Computed properties of Pt3GeSi2 (Cm)

This crystal was built from Pt3PdSi2 (Cm; itself made from Pt2Si by substitution) by replacing Pd by Ge.

Method
The DFT code relaxed the cell in r2SCAN, with the DFT code's soft PAW datasets, plane waves to 500 eV, Gaussian smearing of 0.1 eV. A copy was also relaxed with PBEsol.

Computing times, on virtual CPUs of a shared Intel Xeon server
Method | k-points | One run
r2SCAN | 11×11×6 | 4.5 min on 1 CPU
PBEsol | 11×11×6 | 2.3 min on 1 CPU
r2SCAN+rVV10 | 11×11×6 | 2.1 min on 1 CPU
HSE06 | 9×9×5 | 2.2 min on 6 CPUs
One run is the wall time to compute the 6-atom cell from scratch, at fixed geometry with those k-points, plus any analysis of its bands, orbitals and charges, which differs between methods.

To within 0.02 Å, the relaxed crystal has the higher symmetry R3m. In a test of crystals so near a higher symmetry, about one in twenty had stopped over 1 meV per atom short of its minimum. The plasma energy is the unscreened one, from the bands' slopes on the Fermi surface, which was sampled on a fine grid of its own, and not on the k-mesh. It is not the plasmon's energy, which is shifted by transitions between bands. Among metals that have been measured, Drude fits to optical data mostly come within 10% of such values for simple and noble metals. They are up to about 40% lower for transition metals and their compounds, and lower still for strongly correlated ones. The mean over directions is a root mean square. Spin-orbit coupling can matter with Pt: in tests on metals with 5d elements, it lowered the plasma energy by 5% typically and 17% at most. The product ρλ of resistivity and mean free path follows from the Fermi surface alone, which was sampled on a fine grid of its own, and not on the k-mesh. It assumes one mean free path λ for all electrons, and gives neither ρ nor λ by itself. The smaller it is, the less resistivity a thin film's or wire's surfaces add. As a guide to real films it is rough: among metals that have been measured, fits to resistivity against thickness match it for some, and are larger for most, at times tenfold. The mean over directions is a harmonic one. Spin-orbit coupling can matter with Pt: in tests on W and Pt, it raised ρλ by 10 to 25%.

Structure
The crystal is monoclinic (Cm). Its primitive cell in POSCAR format:
Pt3GeSi2
1.0
3.4339 -1.9843 0.1117
3.4339 1.9843 0.1117
-2.5262 0 7.0748
Si Ge Pt
2 1 3
Direct
0.0086 0.0086 0.0265
0.4942 0.4942 0.4821
0.6152 0.6152 0.846
0.8753 0.8753 0.6256
0.127 0.127 0.3808
0.3796 0.3796 0.1391

Properties
Formation energy (eV/atom): r2SCAN gives −0.386, PBEsol gives −0.426
Volume per atom (Å³): r2SCAN gives 16.26, PBEsol gives 16.12
Drude plasma energy (mean over directions), in eV: r2SCAN gives 6.12, PBEsol gives 6.03
Resistivity times mean free path, ρλ (mean over directions), in 10⁻¹⁶ Ω m²: r2SCAN gives 11.2, PBEsol gives 10.8

It has no band gap in r2SCAN, and the states at the Fermi level are mainly Pt d and Si p. It has none in HSE06 either.

Stability
At 0 K, PBEsol finds an imaginary vibration in a supercell of 384 atoms, which may only come from too few k-points.